TiWRu4Al2 (P4/mmm)

This crystal was built from TiTaRu4Al2 (P4/mmm; itself made from TaRu2Al by substitution) by replacing Ta by W.

Structure relaxed by r2SCAN in our DFT code. Relaxed separately: the hybrid HSE06 (our DFT code), PBEsol (our DFT code) and the machine-learned potential PET-OMAD-S.

Computing times, on virtual CPUs of a shared AMD EPYC server
Method | k-points | One run
r2SCAN (our DFT code) | 9×9×6 | 57 s on 1 CPU
PBEsol (our DFT code) | 9×9×6 | 30 s on 1 CPU
LAK (VASP) | 9×9×6 | not given
HSE06 (our DFT code) | 7×7×5 | 42 s on 4 CPUs
PET-OMAD-S | n/a | under 1 s on 1 CPU
One run is the wall time to compute the 8-atom cell from scratch, at fixed geometry with those k-points, plus any analysis of its bands, orbitals and charges, which differs between methods.

HSE06 tends to make a metal's bands too wide and its moments too large, so a GGA is often nearer to measurement. The density of states is a broadened average over interpolated bands, and can be 20% or more from the value at the Fermi level itself.

The crystal is tetragonal (P4/mmm). Its primitive cell in extended XYZ format, in Å:
8
Lattice="4.2915 0 0 0 4.2915 0 0 0 6.0659" pbc="T T T"
Al 0 0 3.033
Al 2.146 2.146 0
Ti 2.146 2.146 3.033
Ru 0 2.146 1.502
Ru 0 2.146 4.564
Ru 2.146 0 4.564
Ru 2.146 0 1.502
W 0 0 0

Property | r2SCAN | HSE06 | PBEsol | PET-OMAD-S
Formation energy (eV/atom) | −0.737 | −0.901 | −0.637 | −0.640
Volume per atom (Å³) | 13.96 | 13.79 | 13.80 | 13.77
Bulk modulus (GPa) | n/a | n/a | 257 | 233
Density of states at E_F (states/eV per atom) | 0.06 | 0.03 | 0.10 | n/a
Shear modulus (GPa) | n/a | n/a | 137 | 127
Debye temperature from elasticity (K) | n/a | n/a | 501 | 483
Highest phonon at Γ (cm⁻¹) | n/a | n/a | 376 | 382

It has no band gap in r2SCAN, and the states at the Fermi level are mainly Ru d and W d. It has none in HSE06 either.

At 0 K, r2SCAN finds no imaginary vibration in a supercell of 144 atoms.